Relaxed structures: Ca2SnSe4

In Ca2SnSe4, one Se atom in 16 (next to 4 Ca and 1 Sn) was replaced by Br or Sb. All runs used one cell of 28 atoms, in which the atoms and the lattice relaxed.

Ca2SnSe4 (Pbam), relaxed in r2SCAN:
{"group": "Pbam", "cell": {"a": 7.448, "b": 11.917, "c": 4.144}, "sites": [["Ca", "4g", 0.0976, 0.3143, 0], ["Se", "4g", 0.2378, 0.051, 0], ["Se", "4h", 0.1238, 0.7934, 0.5], ["Sn", "2b", 0, 0, 0.5]]}

Ca2SnSe4 (Pbam), relaxed in PBEsol:
{"group": "Pbam", "cell": {"a": 7.409, "b": 11.657, "c": 4.127}, "sites": [["Ca", "4g", 0.0988, 0.3144, 0], ["Se", "4g", 0.2373, 0.0535, 0], ["Se", "4h", 0.1258, 0.7893, 0.5], ["Sn", "2b", 0, 0, 0.5]]}

Br substituting for Se (next to 4 Ca and 1 Sn) in Ca2SnSe4 (Pbam), 1 in 16, relaxed in r2SCAN:
28
Lattice="0 0 8.2678 7.4262 -0.0315 4.1339 -0.0491 12.0723 0" pbc="T T T"
Se 2.752 3.528 2.067
Sn 3.659 6.015 2.067
Br 0.905 9.437 2.067
Se 1.812 0.53 4.133
Ca 4.408 2.218 4.118
Se 5.459 5.417 4.099
Ca 6.654 8.182 4.079
Se 5.621 11.432 4.142
Ca 0.695 3.849 4.154
Se 1.904 6.638 4.158
Ca 3.004 9.81 4.184
Sn 7.369 0.206 6.201
Se 6.443 2.636 6.201
Se 2.775 3.519 6.201
Sn 3.698 5.999 6.201
Se 4.651 8.487 6.201
Se 0.881 9.556 6.201
Sn -0.038 12.064 6.201
Ca 0.695 3.849 8.248
Se 1.904 6.638 8.244
Ca 3.004 9.81 8.218
Se 1.812 0.53 8.269
Ca 4.408 2.218 8.284
Se 5.459 5.417 8.303
Ca 6.654 8.182 8.322
Se 5.621 11.432 8.259
Se 6.51 2.449 10.335
Se 4.56 8.527 10.335

Br substituting for Se (next to 4 Ca and 1 Sn) in Ca2SnSe4 (Pbam), 1 in 16, relaxed in PBEsol:
28
Lattice="0 0 8.2522 7.4014 -0.0241 4.1261 -0.0384 11.7428 0" pbc="T T T"
Se 2.741 3.374 2.063
Sn 3.646 5.858 2.063
Br 0.908 9.17 2.063
Se 1.788 0.566 4.11
Ca 4.421 2.163 4.109
Ca 0.725 3.726 4.144
Se 5.44 5.232 4.087
Ca 6.619 7.974 4.074
Se 1.908 6.494 4.153
Ca 2.975 9.538 4.177
Se 5.631 11.074 4.152
Sn 7.343 0.206 6.189
Se 6.414 2.629 6.189
Se 2.762 3.357 6.189
Sn 3.699 5.832 6.189
Se 4.651 8.313 6.189
Se 0.896 9.242 6.189
Sn -0.03 11.736 6.189
Ca 0.725 3.726 8.234
Se 1.908 6.494 8.226
Ca 2.975 9.538 8.201
Se 5.631 11.074 8.226
Se 1.788 0.566 8.268
Ca 4.421 2.163 8.269
Se 5.44 5.232 8.291
Ca 6.619 7.974 8.305
Se 6.478 2.446 10.315
Se 4.562 8.365 10.315

Br substituting for Se (next to 4 Ca and 1 Sn) in Ca2SnSe4 (Pbam), 1 in 16, relaxed in HSE06:
28
Lattice="0 0 8.2646 7.4373 -0.0329 4.1323 -0.0517 12.042 0" pbc="T T T"
Se 2.759 3.525 2.066
Sn 3.664 6 2.066
Br 0.902 9.408 2.066
Se 1.799 0.532 4.132
Ca 4.417 2.211 4.116
Se 5.449 5.398 4.098
Ca 6.658 8.161 4.076
Se 5.643 11.398 4.14
Ca 0.7 3.837 4.153
Se 1.923 6.622 4.158
Ca 3.004 9.786 4.183
Sn 7.379 0.208 6.198
Se 6.453 2.632 6.198
Se 2.784 3.515 6.198
Sn 3.701 5.983 6.198
Se 4.652 8.456 6.198
Se 0.877 9.539 6.198
Sn -0.041 12.033 6.198
Ca 0.7 3.837 8.244
Se 1.923 6.622 8.239
Ca 3.004 9.786 8.214
Se 1.799 0.532 8.265
Ca 4.417 2.211 8.281
Se 5.449 5.398 8.299
Ca 6.658 8.161 8.32
Se 5.643 11.398 8.257
Se 6.523 2.434 10.331
Se 4.56 8.501 10.331

Sb substituting for Se (next to 4 Ca and 1 Sn) in Ca2SnSe4 (Pbam), 1 in 16, relaxed in r2SCAN:
28
Lattice="0 0 8.4309 7.7946 0.0138 4.2154 0.0269 11.5864 0" pbc="T T T"
Se 3.028 3.331 2.108
Sb 1.164 8.069 2.108
Sn 0.042 11.471 2.108
Se 2.003 6.494 4.071
Ca 6.719 8.137 4.123
Se 5.911 11.042 4.082
Ca 4.776 2.201 4.248
Ca 0.875 3.498 4.193
Se 5.786 5.262 4.195
Se 1.843 0.621 4.299
Ca 3.157 9.589 4.268
Se 6.905 2.423 6.323
Se 2.965 3.395 6.323
Sn 4.149 5.826 6.323
Se 4.803 8.44 6.323
Se 0.891 9.134 6.323
Se 1.843 0.621 8.347
Ca 4.776 2.201 8.398
Ca 3.157 9.589 8.378
Ca 0.875 3.498 8.454
Se 5.786 5.262 8.451
Ca 6.719 8.137 8.523
Se 2.003 6.494 8.575
Se 5.911 11.042 8.565
Sn 7.761 0.052 10.539
Se 6.887 2.55 10.539
Sn 4.039 5.743 10.539
Se 4.728 8.282 10.539

Sb substituting for Se (next to 4 Ca and 1 Sn) in Ca2SnSe4 (Pbam), 1 in 16, relaxed in PBEsol:
28
Lattice="0 0 8.3549 7.6482 0.0619 4.1775 0.0982 11.4011 0" pbc="T T T"
Se 2.9 3.291 2.089
Sb 1.231 8.271 2.089
Sn 0.151 11.265 2.089
Se 2.017 6.503 4.076
Ca 6.739 7.906 4.074
Se 5.927 10.837 4.092
Se 1.836 0.667 4.237
Ca 4.634 2.157 4.207
Ca 0.791 3.514 4.151
Se 5.661 5.121 4.176
Ca 3.243 9.474 4.253
Se 6.735 2.416 6.266
Se 2.836 3.328 6.266
Sn 3.992 5.763 6.266
Se 4.857 8.282 6.266
Se 1.016 8.979 6.266
Se 1.836 0.667 8.295
Ca 4.634 2.157 8.325
Ca 3.243 9.474 8.279
Ca 0.791 3.514 8.381
Se 5.661 5.121 8.357
Se 5.927 10.837 8.441
Se 2.017 6.503 8.456
Ca 6.739 7.906 8.458
Sn 7.642 0.095 10.444
Se 6.701 2.551 10.444
Sn 3.93 5.692 10.444
Se 4.762 8.188 10.444

Sb substituting for Se (next to 4 Ca and 1 Sn) in Ca2SnSe4 (Pbam), 1 in 16, relaxed in HSE06:
28
Lattice="0 0 8.4372 7.8376 -0.0186 4.2186 -0.0211 11.5675 0" pbc="T T T"
Se 3.069 3.297 2.109
Sb 1.129 7.919 2.109
Se 1.997 6.418 4.048
Ca 6.683 8.155 4.128
Se 5.875 11.015 4.056
Ca 0.907 3.454 4.195
Se 5.802 5.26 4.179
Se 1.833 0.605 4.328
Ca 4.825 2.19 4.254
Ca 3.1 9.565 4.261
Se 6.947 2.407 6.328
Se 3.005 3.427 6.328
Sn 4.232 5.801 6.328
Se 4.763 8.44 6.328
Se 0.826 9.106 6.328
Sn 7.791 11.432 6.328
Se 1.833 0.605 8.328
Ca 4.825 2.19 8.402
Ca 3.1 9.565 8.395
Ca 0.907 3.454 8.461
Se 5.802 5.26 8.477
Ca 6.683 8.155 8.527
Se 1.997 6.418 8.608
Se 5.875 11.015 8.6
Sn 7.804 0.028 10.547
Se 6.939 2.532 10.547
Sn 4.04 5.711 10.547
Se 4.681 8.243 10.547
